Relaxed structures: Sn2S3Te

One point defect at a time was put into Sn2S3Te: Te-on-Sn antisite (next to 3 S and 3 Te); Sn vacancy (next to 6 S); Te-on-Sn antisite (next to 6 S). The perfect cell has 24 atoms. Its lattice was held, and the atoms relaxed.

Sn2S3Te (P3m1), relaxed in LDA (CP2K):
{"group": "P3m1", "cell": {"a": 3.725, "c": 11.7}, "sites": [["S", "1a", 0, 0, 0.0059], ["S", "1b", "1/3", "2/3", 0.7597], ["S", "1c", "2/3", "1/3", 0.2305], ["Sn", "1b", "1/3", "2/3", 0.353], ["Sn", "1c", "2/3", "1/3", 0.8836], ["Te", "1a", 0, 0, 0.5173]]}

A neutral Te-on-Sn antisite (next to 3 S and 3 Te) in Sn2S3Te (P3m1), 24-atom cell, relaxed in r2SCAN+D3(BJ) (VASP):
{"group": "P3m1", "cell": {"a": 7.522, "c": 12.29}, "sites": [["S", "1a", 0, 0, 0.7657], ["S", "1b", "1/3", "2/3", 0.9977], ["S", "1c", "2/3", "1/3", 0.2384], ["S", "3d", 0.1723, 0.3445, 0.235], ["S", "3d", 0.3334, 0.1667, 0.9988], ["S", "3d", 0.5005, 0.0009, 0.7658], ["Sn", "1c", "2/3", "1/3", 0.8835], ["Sn", "3d", 0.0054, 0.5027, 0.3506], ["Sn", "3d", 0.1666, 0.3333, 0.8828], ["Te", "1a", 0, 0, 0.3699], ["Te", "1b", "1/3", "2/3", 0.507], ["Te", "3d", 0.3422, 0.1711, 0.5131]]}

A neutral Te-on-Sn antisite (next to 3 S and 3 Te) in Sn2S3Te (P3m1), 24-atom cell, relaxed in rev-vdW-DF2 (VASP):
{"group": "P3m1", "cell": {"a": 7.547, "c": 12.173}, "sites": [["S", "1a", 0, 0, 0.7604], ["S", "1b", "1/3", "2/3", 0.0001], ["S", "1c", "2/3", "1/3", 0.2339], ["S", "3d", 0.171, 0.342, 0.2317], ["S", "3d", 0.3331, 0.1666, 0.0014], ["S", "3d", 0.5007, 0.0013, 0.7608], ["Sn", "1c", "2/3", "1/3", 0.8828], ["Sn", "3d", 0.0038, 0.5019, 0.3504], ["Sn", "3d", 0.1666, 0.3331, 0.8816], ["Te", "1a", 0, 0, 0.3686], ["Te", "1b", "1/3", "2/3", 0.5162], ["Te", "3d", 0.3397, 0.1698, 0.5201]]}

A neutral Te-on-Sn antisite (next to 3 S and 3 Te) in Sn2S3Te (P3m1), 24-atom cell, relaxed in LDA (CP2K):
{"group": "P3m1", "cell": {"a": 7.451, "c": 11.7}, "sites": [["S", "1a", 0, 0, 0.7592], ["S", "1b", "1/3", "2/3", 0.0044], ["S", "1c", "2/3", "1/3", 0.2305], ["S", "3d", 0.173, 0.346, 0.227], ["S", "3d", 0.3332, 0.1666, 0.0061], ["S", "3d", 0.5009, 0.0019, 0.7595], ["Sn", "1c", "2/3", "1/3", 0.8848], ["Sn", "3d", 0.0036, 0.5018, 0.3499], ["Sn", "3d", 0.1666, 0.3331, 0.883], ["Te", "1a", 0, 0, 0.3638], ["Te", "1b", "1/3", "2/3", 0.5177], ["Te", "3d", 0.34, 0.17, 0.521]]}

A neutral Sn vacancy (next to 6 S) in Sn2S3Te (P3m1), 24-atom cell, relaxed in r2SCAN+D3(BJ) (VASP) (doubtful: the cell, or its vacuum, may be too small for this result):
{"group": "P3m1", "cell": {"a": 7.522, "c": 12.29}, "sites": [["S", "1a", 0, 0, 0.9924], ["S", "1b", "1/3", "2/3", 0.2348], ["S", "1c", "2/3", "1/3", 0.7641], ["S", "3d", 0.0188, 0.5094, 0.9867], ["S", "3d", 0.1564, 0.3129, 0.7538], ["S", "3d", 0.3307, 0.1653, 0.2259], ["Sn", "1c", "2/3", "1/3", 0.3356], ["Sn", "3d", 0.1679, 0.3358, 0.3466], ["Sn", "3d", 0.3531, 0.1765, 0.8951], ["Te", "1a", 0, 0, 0.6522], ["Te", "3d", 0.5103, 0.0206, 0.5049]]}

A neutral Sn vacancy (next to 6 S) in Sn2S3Te (P3m1), 24-atom cell, relaxed in rev-vdW-DF2 (VASP) (doubtful: the cell, or its vacuum, may be too small for this result):
{"group": "P3m1", "cell": {"a": 7.547, "c": 12.173}, "sites": [["S", "1a", 0, 0, 0.2403], ["S", "1b", "1/3", "2/3", 0.7621], ["S", "1c", "2/3", "1/3", 0.9967], ["S", "3d", 0.1551, 0.3102, 0.9889], ["S", "3d", 0.3506, 0.1753, 0.7516], ["S", "3d", 0.503, 0.0061, 0.2164], ["Sn", "1b", "1/3", "2/3", 0.3171], ["Sn", "3d", 0.0186, 0.5093, 0.8954], ["Sn", "3d", 0.3406, 0.1703, 0.3485], ["Te", "1c", "2/3", "1/3", 0.6467], ["Te", "3d", 0.187, 0.374, 0.5177]]}

A neutral Sn vacancy (next to 6 S) in Sn2S3Te (P3m1), 24-atom cell, relaxed in LDA (CP2K) (doubtful: the cell, or its vacuum, may be too small for this result):
{"group": "P3m1", "cell": {"a": 7.451, "c": 11.7}, "sites": [["S", "1a", 0, 0, 0.2305], ["S", "1b", "1/3", "2/3", 0.7609], ["S", "1c", "2/3", "1/3", 0.0025], ["S", "3d", 0.1555, 0.3111, 0.9929], ["S", "3d", 0.3491, 0.1746, 0.7528], ["S", "3d", 0.5015, 0.0031, 0.2165], ["Sn", "1b", "1/3", "2/3", 0.3278], ["Sn", "3d", 0.017, 0.5085, 0.896], ["Sn", "3d", 0.3345, 0.1672, 0.3459], ["Te", "1c", "2/3", "1/3", 0.6375], ["Te", "3d", 0.1793, 0.3586, 0.5156]]}

A neutral Te-on-Sn antisite (next to 6 S) in Sn2S3Te (P3m1), 24-atom cell, relaxed in r2SCAN+D3(BJ) (VASP):
{"group": "P3m1", "cell": {"a": 7.522, "c": 12.29}, "sites": [["S", "1a", 0, 0, 0.2382], ["S", "1b", "1/3", "2/3", 0.7652], ["S", "1c", "2/3", "1/3", 0.9987], ["S", "3d", 0.0003, 0.5002, 0.2383], ["S", "3d", 0.172, 0.344, 0.0013], ["S", "3d", 0.3439, 0.1719, 0.7626], ["Sn", "1b", "1/3", "2/3", 0.3552], ["Sn", "3d", 0.3334, 0.1667, 0.3549], ["Sn", "3d", 0.5001, 0.0002, 0.8825], ["Te", "1a", 0, 0, 0.8832], ["Te", "1c", "2/3", "1/3", 0.5099], ["Te", "3d", 0.1665, 0.333, 0.5102]]}

A neutral Te-on-Sn antisite (next to 6 S) in Sn2S3Te (P3m1), 24-atom cell, relaxed in rev-vdW-DF2 (VASP):
{"group": "P3m1", "cell": {"a": 7.547, "c": 12.173}, "sites": [["S", "1a", 0, 0, 0.2345], ["S", "1b", "1/3", "2/3", 0.7606], ["S", "1c", "2/3", "1/3", 0.0013], ["S", "3d", 0.0013, 0.5006, 0.2348], ["S", "3d", 0.1715, 0.3431, 0.0043], ["S", "3d", 0.3427, 0.1714, 0.7577], ["Sn", "1b", "1/3", "2/3", 0.3555], ["Sn", "3d", 0.3334, 0.1667, 0.3542], ["Sn", "3d", 0.5001, 0.0001, 0.8817], ["Te", "1a", 0, 0, 0.8824], ["Te", "1c", "2/3", "1/3", 0.5162], ["Te", "3d", 0.1661, 0.3322, 0.517]]}

A neutral Te-on-Sn antisite (next to 6 S) in Sn2S3Te (P3m1), 24-atom cell, relaxed in LDA (CP2K):
{"group": "P3m1", "cell": {"a": 7.451, "c": 11.7}, "sites": [["S", "1a", 0, 0, 0.006], ["S", "1b", "1/3", "2/3", 0.2307], ["S", "1c", "2/3", "1/3", 0.7592], ["S", "3d", 0.1609, 0.3218, 0.756], ["S", "3d", 0.3343, 0.1672, 0.2307], ["S", "3d", 0.5063, 0.0126, 0.0094], ["Sn", "1c", "2/3", "1/3", 0.3537], ["Sn", "3d", 0.1666, 0.3333, 0.353], ["Sn", "3d", 0.3334, 0.1667, 0.8833], ["Te", "1a", 0, 0, 0.5173], ["Te", "1b", "1/3", "2/3", 0.8841], ["Te", "3d", 0.0006, 0.5003, 0.5173]]}
